Mn3FeRu2Ni3Ga3 (Imm2)

Mn3FeRu2Ni3Ga3 was modelled from MnRuNiGa (F-43m) by replacing 33.3% of the Ru by Fe in an ordered pattern.

Our DFT code relaxed the cell in r2SCAN, with our DFT code's soft PAW datasets, plane waves to 500 eV, Gaussian smearing of 0.1 eV. A copy was also relaxed with the hybrid HSE06 (our DFT code) and PBEsol (our DFT code).

Computing times, on virtual CPUs of a shared AMD EPYC server
Method | k-points | One run
r2SCAN (our DFT code) | 7×7×7 | 4.3 min on 2 CPUs
PBEsol (our DFT code) | 7×7×7 | 4.1 min on 1 CPU
SCAN+rVV10 (VASP) | 7×7×7 | not given
r2SCAN+rVV10 (our DFT code) | 7×7×7 | 1.8 min on 2 CPUs
HSE06 (our DFT code) | 7×7×7 | 2.5 min on 16 CPUs
PBEsol+DMFT (w2dynamics) | 8×8×8 | not given
One run is the wall time to compute the 12-atom cell from scratch, at fixed geometry with those k-points, plus any analysis of its bands, orbitals and charges, which differs between methods. DMFT's k-points and times are for primitive cells, which can have fewer atoms, and one run covers its bands and all the iterations of its loop.

r2SCAN tends to overstate a metal's moments. The formation energy's elemental references include antiferromagnetic fcc Mn. HSE06 tends to make a metal's bands too wide and its moments too large, so a GGA is often nearer to measurement. Bulk Mn3FeRu2Ni3Ga3 was computed with parallel spins. At its relaxed geometry under PBEsol, the lower of two antiparallel starts ends within 15 meV per magnetic atom, so the true order is left open.

Formation energy (eV/atom): r2SCAN gives −0.289, HSE06 gives −0.325, PBEsol gives −0.198
Spin moment per atom (μB): r2SCAN gives 1.03, HSE06 gives 1.29, PBEsol gives 1.00
Volume per atom (Å³): r2SCAN gives 12.40, HSE06 gives 13.01, PBEsol gives 12.10
Bulk modulus (GPa): PBEsol gives 210

It has no band gap in r2SCAN. It has none in HSE06 either. Dynamical mean-field theory (PBEsol+DMFT in w2dynamics; U = 6.6 eV and J = 0.82 eV on Fe d; U = 6 eV and J = 0.76 eV on Mn d; U = 8.5 eV and J = 0.93 eV on Ni d; U = 4.7 eV and J = 0.62 eV on Ru d) describes the paramagnet at 600 K. Such results depend on U and J. The paramagnet is a bad metal, in which d electrons of Mn scatter too strongly to form quasiparticles, so it has no mass enhancement. It has unscreened d moments of up to 3.3 μB.

At 0 K, r2SCAN finds no imaginary vibration at the zone centre. Its r2SCAN energy of mixing from MnRuNiGa and MnFeNiGa in the F-43m structure is −4 meV/atom.

The crystal is orthorhombic (Imm2). Its primitive cell in extended XYZ format, in Å:
12
Lattice="-2.9164 0 -2.9164 0 -5.8343 0 -2.9135 2.9171 5.8299" pbc="T T T"
Mn 0 -5.775 0
Mn -2.943 -0.031 2.943
Mn -2.887 -2.948 -0.029
Ni -1.458 -1.465 -1.458
Ni -4.342 -1.456 1.425
Ni -1.488 -4.373 1.488
Ga 0 -2.993 0
Ga -2.954 -2.877 2.954
Ga -2.876 0.04 -0.041
Fe -1.458 -4.368 -1.458
Ru -4.383 1.454 1.467
Ru -1.447 -1.463 1.447